K2Ag2ZrSe4 (C2/m)

K2Ag2ZrSe4 was modelled from K2Li2HfSe4 (C2/m) by replacing Hf by Zr, then replacing Li by Ag.

Structure relaxed by r2SCAN in our DFT code. Also run on that structure: the hybrid HSE06 (VASP). Relaxed separately: PBEsol (our DFT code) and the machine-learned potential MACE-MPA-0+D3(BJ).

Computing times, on virtual CPUs of a shared Intel Xeon server
Method | k-points | One run
r2SCAN (our DFT code) | 6×3×6 | 1.8 min on 1 CPU
PBEsol (our DFT code) | 6×3×6 | 78 s on 1 CPU
r2SCAN (our DFT code, second run) | 6×3×6 | 81 s on 1 CPU
HSE06 (VASP) | 3×2×3 | not given
r2SCANh (our DFT code) | 3×2×3 | 2.7 min on 1 CPU
MACE-MPA-0+D3(BJ) | n/a | under 1 s on 1 CPU
One run is the wall time to compute the 9-atom cell from scratch, at fixed geometry with those k-points, plus any analysis of its bands, orbitals and charges, which differs between methods.

Property | Method and value
Band gap (eV) | r2SCAN gives 0.34, HSE06 gives 0.85, PBEsol gives 0.00
Formation energy (eV/atom) | r2SCAN gives −1.111, PBEsol gives −0.938, MACE-MPA-0+D3(BJ) gives −0.966
Volume per atom (Å³) | r2SCAN gives 25.60, PBEsol gives 24.54, MACE-MPA-0+D3(BJ) gives 24.59
Bulk modulus (GPa) | PBEsol gives 37, MACE-MPA-0+D3(BJ) gives 37
Harmonic-mean electron mass (m_e) | r2SCAN gives 0.455
Harmonic-mean hole mass (m_e) | r2SCAN gives 0.47
Shear modulus (GPa) | PBEsol gives 20, MACE-MPA-0+D3(BJ) gives 20

In r2SCAN the valence edge is mainly Se p; the conduction edge is mainly Zr d.

At 0 K, PBEsol finds a vibration that is very soft or unstable.

The crystal is monoclinic (C2/m). Its primitive cell in POSCAR format:
K2Ag2ZrSe4
1.0
0 4.0863 0
-2.7656 0 7.3822
7.6571 -2.0431 -0.0484
Ag K Se Zr
2 2 4 1
Direct
0.3176 0.023 0.6351
0.6824 0.977 0.3649
0.1363 0.5733 0.2727
0.8637 0.4267 0.7273
0.1882 0.2001 0.3763
0.8118 0.7999 0.6237
0.4935 0.234 0.9869
0.5065 0.766 0.0131
0 0 0

Zr has 6 Se at 2.75 to 2.78 Å.